Relaxed structures: MnPd9Ni2

One point defect at a time was put into MnPd9Ni2: Mn-on-Ni antisite; Mn-on-Pd antisite (site 1 of 4). The perfect cell has 48 atoms. Its lattice was held, and the atoms relaxed.

MnPd9Ni2 (P4/mmm), spin-polarized, relaxed in r2SCAN:
{"group": "P4/mmm", "cell": {"a": 3.85, "c": 11.56}, "sites": [["Mn", "1a", 0, 0, 0], ["Ni", "2g", 0, 0, 0.3381], ["Pd", "1c", 0.5, 0.5, 0], ["Pd", "2e", 0, 0.5, 0.5], ["Pd", "2h", 0.5, 0.5, 0.3354], ["Pd", "4i", 0, 0.5, 0.1712]]}

MnPd9Ni2 (P4/mmm), spin-polarized, relaxed in PBEsol:
{"group": "P4/mmm", "cell": {"a": 3.814, "c": 11.437}, "sites": [["Mn", "1a", 0, 0, 0], ["Ni", "2g", 0, 0, 0.3382], ["Pd", "1c", 0.5, 0.5, 0], ["Pd", "2e", 0, 0.5, 0.5], ["Pd", "2h", 0.5, 0.5, 0.3347], ["Pd", "4i", 0, 0.5, 0.17]]}

A neutral Mn-on-Ni antisite in MnPd9Ni2 (P4/mmm), 48-atom cell, spin-polarized, relaxed in r2SCAN:
{"group": "I4mm", "cell": {"a": 7.699, "c": 23.121}, "sites": [["Mn", "2a", 0, 0, 0.0005], ["Mn", "2a", 0, 0, 0.1675], ["Mn", "2a", 0, 0, 0.4998], ["Mn", "4b", 0, 0.5, 0.4995], ["Ni", "2a", 0, 0, 0.331], ["Ni", "2a", 0, 0, 0.6685], ["Ni", "2a", 0, 0, 0.8315], ["Ni", "4b", 0, 0.5, 0.1686], ["Ni", "4b", 0, 0.5, 0.3324], ["Pd", "8c", 0.2438, 0.2438, 0.6678], ["Pd", "8c", 0.2451, 0.2451, 0.3326], ["Pd", "8c", 0.2474, 0.2474, 0.9997], ["Pd", "8d", 0, 0.2494, 0.584], ["Pd", "8d", 0, 0.2496, 0.9132], ["Pd", "8d", 0, 0.2498, 0.4157], ["Pd", "8d", 0, 0.25, 0.7523], ["Pd", "8d", 0, 0.2518, 0.2488], ["Pd", "8d", 0, 0.2528, 0.086]]}

A neutral Mn-on-Ni antisite in MnPd9Ni2 (P4/mmm), 48-atom cell, spin-polarized, relaxed in PBEsol:
{"group": "I4mm", "cell": {"a": 7.628, "c": 22.875}, "sites": [["Mn", "2a", 0, 0, 0.0004], ["Mn", "2a", 0, 0, 0.1674], ["Mn", "2a", 0, 0, 0.4998], ["Mn", "4b", 0, 0.5, 0.4993], ["Ni", "2a", 0, 0, 0.3309], ["Ni", "2a", 0, 0, 0.6693], ["Ni", "2a", 0, 0, 0.831], ["Ni", "4b", 0, 0.5, 0.1689], ["Ni", "4b", 0, 0.5, 0.3322], ["Pd", "8c", 0.2485, 0.2485, 0.6674], ["Pd", "8c", 0.2498, 0.2498, 0.4998], ["Pd", "8c", 0.2499, 0.2499, 0.3328], ["Pd", "8d", 0, 0.2492, 0.5848], ["Pd", "8d", 0, 0.2498, 0.415], ["Pd", "8d", 0, 0.2498, 0.9151], ["Pd", "8d", 0, 0.2503, 0.7504], ["Pd", "8d", 0, 0.2506, 0.2502], ["Pd", "8d", 0, 0.2521, 0.0845]]}

A neutral Mn-on-Pd antisite (site 1 of 4) in MnPd9Ni2 (P4/mmm), 48-atom cell, spin-polarized, relaxed in r2SCAN:
{"group": "I4/mmm", "cell": {"a": 7.699, "c": 23.121}, "sites": [["Mn", "2a", 0, 0, 0], ["Mn", "8h", 0.2422, 0.2422, 0.5], ["Ni", "16m", 0.2487, 0.2487, 0.1677], ["Pd", "2b", 0, 0, 0.5], ["Pd", "4c", 0, 0.5, 0], ["Pd", "4e", 0, 0, 0.1668], ["Pd", "4e", 0, 0, 0.3322], ["Pd", "8g", 0, 0.5, 0.1679], ["Pd", "16n", 0, 0.2483, 0.0827], ["Pd", "16n", 0, 0.2501, 0.2501], ["Pd", "16n", 0, 0.2515, 0.414]]}

A neutral Mn-on-Pd antisite (site 1 of 4) in MnPd9Ni2 (P4/mmm), 48-atom cell, spin-polarized, relaxed in PBEsol:
{"group": "I4/mmm", "cell": {"a": 7.628, "c": 22.875}, "sites": [["Mn", "2b", 0, 0, 0.5], ["Mn", "8h", 0.2431, 0.2431, 0], ["Ni", "16m", 0.2487, 0.2487, 0.3311], ["Pd", "2a", 0, 0, 0], ["Pd", "4c", 0, 0.5, 0], ["Pd", "4e", 0, 0, 0.1675], ["Pd", "4e", 0, 0, 0.3334], ["Pd", "8g", 0, 0.5, 0.1673], ["Pd", "16n", 0, 0.2477, 0.4176], ["Pd", "16n", 0, 0.2499, 0.2499], ["Pd", "16n", 0, 0.2509, 0.0855]]}
